Relaxed structures: Li7Mg

Biaxial strain was applied to Li7Mg in the (0001) plane. Positive strain is tensile. The atoms and the rest of the lattice relaxed, so that the only stress is the imposed one.

Li7Mg (P-6m2), +0.8% biaxial strain in the (0001) plane, relaxed in PBEsol (doubtful: the k-mesh, or the interpolation on it, may be too coarse):
{"group": "P-6m2", "cell": {"a": 6.123, "c": 5.014}, "sites": [["Li", "1c", "1/3", "2/3", 0], ["Li", "3j", 0.3341, 0.167, 0], ["Li", "3k", 0.1657, 0.3313, 0.5], ["Mg", "1f", "2/3", "1/3", 0.5]]}

Li7Mg (P-6m2), +1.6% biaxial strain in the (0001) plane, relaxed in PBEsol (doubtful: the k-mesh, or the interpolation on it, may be too coarse):
{"group": "P-6m2", "cell": {"a": 6.172, "c": 4.99}, "sites": [["Li", "1c", "1/3", "2/3", 0], ["Li", "3j", 0.3341, 0.167, 0], ["Li", "3k", 0.1656, 0.3312, 0.5], ["Mg", "1f", "2/3", "1/3", 0.5]]}

Li7Mg (P-6m2), +2.4% biaxial strain in the (0001) plane, relaxed in PBEsol (doubtful: the k-mesh, or the interpolation on it, may be too coarse):
{"group": "P-6m2", "cell": {"a": 6.221, "c": 4.96}, "sites": [["Li", "1c", "1/3", "2/3", 0], ["Li", "3j", 0.334, 0.167, 0], ["Li", "3k", 0.1655, 0.331, 0.5], ["Mg", "1f", "2/3", "1/3", 0.5]]}

Li7Mg (P-6m2), +2.4% biaxial strain in the (0001) plane, other dimensions held, relaxed in PBEsol (doubtful: the k-mesh, or the interpolation on it, may be too coarse):
{"group": "P-6m2", "cell": {"a": 6.221, "c": 5.031}, "sites": [["Li", "1c", "1/3", "2/3", 0], ["Li", "3j", 0.3346, 0.1673, 0], ["Li", "3k", 0.1656, 0.3311, 0.5], ["Mg", "1f", "2/3", "1/3", 0.5]]}
